Relaxed structures: Cd3In

Biaxial strain was applied to Cd3In in the (001) plane. Positive strain is tensile. The atoms and the rest of the lattice relaxed, so that the only stress is the imposed one.

Cd3In (Pm-3m), relaxed in rSCAN (VASP):
{"group": "Pm-3m", "cell": {"a": 4.498}, "sites": [["Cd", "3c", 0, 0.5, 0.5], ["In", "1a", 0, 0, 0]]}

Cd3In (Pm-3m), relaxed in r2SCAN-L (VASP):
{"group": "Pm-3m", "cell": {"a": 4.528}, "sites": [["Cd", "3c", 0, 0.5, 0.5], ["In", "1a", 0, 0, 0]]}

Cd3In (Pm-3m), relaxed in WC (SIESTA):
{"group": "Pm-3m", "cell": {"a": 4.453}, "sites": [["Cd", "3c", 0, 0.5, 0.5], ["In", "1a", 0, 0, 0]]}

Cd3In (Pm-3m), +0.8% biaxial strain in the (001) plane, relaxed in r2SCAN (VASP):
{"group": "P4/mmm", "cell": {"a": 4.529, "c": 4.452}, "sites": [["Cd", "1c", 0.5, 0.5, 0], ["Cd", "2e", 0, 0.5, 0.5], ["In", "1a", 0, 0, 0]]}

Cd3In (Pm-3m), +0.8% biaxial strain in the (001) plane, relaxed in PBEsol (VASP):
{"group": "P4/mmm", "cell": {"a": 4.482, "c": 4.406}, "sites": [["Cd", "1c", 0.5, 0.5, 0], ["Cd", "2e", 0, 0.5, 0.5], ["In", "1a", 0, 0, 0]]}

Cd3In (Pm-3m), +0.8% biaxial strain in the (001) plane, relaxed in r2SCAN-L (VASP):
{"group": "P4/mmm", "cell": {"a": 4.564, "c": 4.486}, "sites": [["Cd", "1c", 0.5, 0.5, 0], ["Cd", "2e", 0, 0.5, 0.5], ["In", "1a", 0, 0, 0]]}

Cd3In (Pm-3m), +0.8% biaxial strain in the (001) plane, relaxed in WC (SIESTA):
{"group": "P4/mmm", "cell": {"a": 4.489, "c": 4.421}, "sites": [["Cd", "1c", 0.5, 0.5, 0], ["Cd", "2e", 0, 0.5, 0.5], ["In", "1a", 0, 0, 0]]}

Cd3In (Pm-3m), +1.6% biaxial strain in the (001) plane, relaxed in r2SCAN (VASP):
{"group": "P4/mmm", "cell": {"a": 4.565, "c": 4.431}, "sites": [["Cd", "1c", 0.5, 0.5, 0], ["Cd", "2e", 0, 0.5, 0.5], ["In", "1a", 0, 0, 0]]}

Cd3In (Pm-3m), +1.6% biaxial strain in the (001) plane, relaxed in PBEsol (VASP):
{"group": "P4/mmm", "cell": {"a": 4.517, "c": 4.385}, "sites": [["Cd", "1c", 0.5, 0.5, 0], ["Cd", "2e", 0, 0.5, 0.5], ["In", "1a", 0, 0, 0]]}

Cd3In (Pm-3m), +1.6% biaxial strain in the (001) plane, relaxed in r2SCAN-L (VASP):
{"group": "P4/mmm", "cell": {"a": 4.6, "c": 4.463}, "sites": [["Cd", "1c", 0.5, 0.5, 0], ["Cd", "2e", 0, 0.5, 0.5], ["In", "1a", 0, 0, 0]]}

Cd3In (Pm-3m), +1.6% biaxial strain in the (001) plane, relaxed in WC (SIESTA):
{"group": "P4/mmm", "cell": {"a": 4.524, "c": 4.392}, "sites": [["Cd", "1c", 0.5, 0.5, 0], ["Cd", "2e", 0, 0.5, 0.5], ["In", "1a", 0, 0, 0]]}

Cd3In (Pm-3m), +2.4% biaxial strain in the (001) plane, relaxed in r2SCAN (VASP):
{"group": "P4/mmm", "cell": {"a": 4.601, "c": 4.409}, "sites": [["Cd", "1c", 0.5, 0.5, 0], ["Cd", "2e", 0, 0.5, 0.5], ["In", "1a", 0, 0, 0]]}

Cd3In (Pm-3m), +2.4% biaxial strain in the (001) plane, relaxed in PBEsol (VASP):
{"group": "P4/mmm", "cell": {"a": 4.553, "c": 4.358}, "sites": [["Cd", "1c", 0.5, 0.5, 0], ["Cd", "2e", 0, 0.5, 0.5], ["In", "1a", 0, 0, 0]]}

Cd3In (Pm-3m), +2.4% biaxial strain in the (001) plane, relaxed in rSCAN (VASP):
{"group": "P4/mmm", "cell": {"a": 4.606, "c": 4.414}, "sites": [["Cd", "1c", 0.5, 0.5, 0], ["Cd", "2e", 0, 0.5, 0.5], ["In", "1a", 0, 0, 0]]}

Cd3In (Pm-3m), +2.4% biaxial strain in the (001) plane, relaxed in r2SCAN-L (VASP):
{"group": "P4/mmm", "cell": {"a": 4.637, "c": 4.435}, "sites": [["Cd", "1c", 0.5, 0.5, 0], ["Cd", "2e", 0, 0.5, 0.5], ["In", "1a", 0, 0, 0]]}

Cd3In (Pm-3m), +2.4% biaxial strain in the (001) plane, relaxed in WC (SIESTA):
{"group": "P4/mmm", "cell": {"a": 4.56, "c": 4.363}, "sites": [["Cd", "1c", 0.5, 0.5, 0], ["Cd", "2e", 0, 0.5, 0.5], ["In", "1a", 0, 0, 0]]}

Cd3In (Pm-3m), +2.4% biaxial strain in the (001) plane, other dimensions held, relaxed in r2SCAN (VASP):
{"group": "P4/mmm", "cell": {"a": 4.601, "c": 4.493}, "sites": [["Cd", "1c", 0.5, 0.5, 0], ["Cd", "2e", 0, 0.5, 0.5], ["In", "1a", 0, 0, 0]]}

Cd3In (Pm-3m), +2.4% biaxial strain in the (001) plane, other dimensions held, relaxed in PBEsol (VASP):
{"group": "P4/mmm", "cell": {"a": 4.553, "c": 4.446}, "sites": [["Cd", "1c", 0.5, 0.5, 0], ["Cd", "2e", 0, 0.5, 0.5], ["In", "1a", 0, 0, 0]]}

Cd3In (Pm-3m), +2.4% biaxial strain in the (001) plane, other dimensions held, relaxed in r2SCAN-L (VASP):
{"group": "P4/mmm", "cell": {"a": 4.637, "c": 4.528}, "sites": [["Cd", "1c", 0.5, 0.5, 0], ["Cd", "2e", 0, 0.5, 0.5], ["In", "1a", 0, 0, 0]]}

Cd3In (Pm-3m), +2.4% biaxial strain in the (001) plane, other dimensions held, relaxed in WC (SIESTA):
{"group": "P4/mmm", "cell": {"a": 4.56, "c": 4.453}, "sites": [["Cd", "1c", 0.5, 0.5, 0], ["Cd", "2e", 0, 0.5, 0.5], ["In", "1a", 0, 0, 0]]}
